Relaxed structures: Cu2Al3

Biaxial strain was applied to Cu2Al3 in the (10-10) plane. Positive strain is tensile. The atoms and the rest of the lattice relaxed, so that the only stress is the imposed one.

Cu2Al3 (P-3m1), relaxed in r2SCAN (VASP):
{"group": "P-3m1", "cell": {"a": 4.098, "c": 4.99}, "sites": [["Al", "1a", 0, 0, 0], ["Al", "2d", "1/3", "2/3", 0.6499], ["Cu", "2d", "1/3", "2/3", 0.1598]]}

Cu2Al3 (P-3m1), -1.6% biaxial strain in the (10-10) plane, relaxed in r2SCAN (VASP):
{"group": "C2/m", "cell": {"a": 7.189, "b": 4.033, "c": 4.91, "beta": 90.78}, "sites": [["Al", "2a", 0, 0, 0], ["Al", "4i", 0.1629, 0.5, 0.3512], ["Cu", "4i", 0.1702, 0.5, 0.8419]]}

Cu2Al3 (P-3m1), -1.6% biaxial strain in the (10-10) plane, relaxed in PBEsol (VASP):
{"group": "C2/m", "cell": {"a": 7.212, "b": 4.034, "c": 4.908, "beta": 90.86}, "sites": [["Al", "2a", 0, 0, 0], ["Al", "4i", 0.1622, 0.5, 0.3526], ["Cu", "4i", 0.171, 0.5, 0.8445]]}

Cu2Al3 (P-3m1), -0.8% biaxial strain in the (10-10) plane, relaxed in r2SCAN (VASP):
{"group": "C2/m", "cell": {"a": 7.14, "b": 4.066, "c": 4.95, "beta": 90.4}, "sites": [["Al", "2a", 0, 0, 0], ["Al", "4i", 0.165, 0.5, 0.3506], ["Cu", "4i", 0.1682, 0.5, 0.841]]}

Cu2Al3 (P-3m1), -0.8% biaxial strain in the (10-10) plane, relaxed in PBEsol (VASP):
{"group": "C2/m", "cell": {"a": 7.155, "b": 4.067, "c": 4.948, "beta": 90.48}, "sites": [["Al", "2a", 0, 0, 0], ["Al", "4i", 0.1646, 0.5, 0.352], ["Cu", "4i", 0.1687, 0.5, 0.8435]]}

Cu2Al3 (P-3m1), +0.8% biaxial strain in the (10-10) plane, relaxed in r2SCAN (VASP):
{"group": "C2/m", "cell": {"a": 7.06, "b": 4.131, "c": 5.03, "beta": 90.3}, "sites": [["Al", "2a", 0, 0, 0], ["Al", "4i", 0.1682, 0.5, 0.6503], ["Cu", "4i", 0.1654, 0.5, 0.1605]]}

Cu2Al3 (P-3m1), +0.8% biaxial strain in the (10-10) plane, relaxed in PBEsol (VASP):
{"group": "C2/m", "cell": {"a": 7.056, "b": 4.133, "c": 5.027, "beta": 90.4}, "sites": [["Al", "2a", 0, 0, 0], ["Al", "4i", 0.1684, 0.5, 0.6491], ["Cu", "4i", 0.1651, 0.5, 0.1585]]}

Cu2Al3 (P-3m1), +1.6% biaxial strain in the (10-10) plane, relaxed in r2SCAN (VASP):
{"group": "C2/m", "cell": {"a": 7.025, "b": 4.164, "c": 5.07, "beta": 90.56}, "sites": [["Al", "2a", 0, 0, 0], ["Al", "4i", 0.1696, 0.5, 0.6506], ["Cu", "4i", 0.1642, 0.5, 0.1612]]}

Cu2Al3 (P-3m1), +1.6% biaxial strain in the (10-10) plane, relaxed in PBEsol (VASP):
{"group": "C2/m", "cell": {"a": 7.016, "b": 4.165, "c": 5.067, "beta": 90.72}, "sites": [["Al", "2a", 0, 0, 0], ["Al", "4i", 0.17, 0.5, 0.6494], ["Cu", "4i", 0.1639, 0.5, 0.1594]]}

Cu2Al3 (P-3m1), +1.6% biaxial strain in the (10-10) plane, other dimensions held, relaxed in r2SCAN (VASP):
{"group": "C2/m", "cell": {"a": 7.099, "b": 4.164, "c": 5.07, "beta": 90.0}, "sites": [["Al", "2a", 0, 0, 0], ["Al", "4i", 0.1685, 0.5, 0.6507], ["Cu", "4i", 0.1653, 0.5, 0.1608]]}

Cu2Al3 (P-3m1), +1.6% biaxial strain in the (10-10) plane, other dimensions held, relaxed in PBEsol (VASP):
{"group": "C2/m", "cell": {"a": 7.101, "b": 4.165, "c": 5.067, "beta": 90.0}, "sites": [["Al", "2a", 0, 0, 0], ["Al", "4i", 0.1688, 0.5, 0.6495], ["Cu", "4i", 0.165, 0.5, 0.1591]]}
